Relaxed structures: TiSn2S6

Sheets with different numbers of layers were taken from layered TiSn2S6, stacked as in the bulk. Each sheet stands free in vacuum, and its atoms and in-plane lattice relaxed.

A sheet of TiSn2S6 (C2/m), 2 layers, relaxed in PBE+D3(BJ) (VASP):
18
Lattice="9.5504 -0.0019 0 -0.6667 3.5075 0 0 0 21.6672" pbc="T T F"
S 7.818 3.303 6.431
S 4.929 0.937 6.516
S 1.778 2.155 6.585
Sn 9.189 1.746 7.923
Sn 5.715 2.903 7.918
Ti 2.985 0.567 8.055
S 1.003 0.191 9.429
S 7.079 1.346 9.415
S 3.592 2.5 9.404
S 1.489 2.1 12.238
S 4.963 0.943 12.252
S 7.784 3.297 12.263
Ti 9.058 1.722 13.612
Sn 2.854 0.542 13.745
Sn 5.661 2.893 13.749
S 0.714 0.136 15.082
S 7.113 1.352 15.151
S 3.557 2.493 15.236
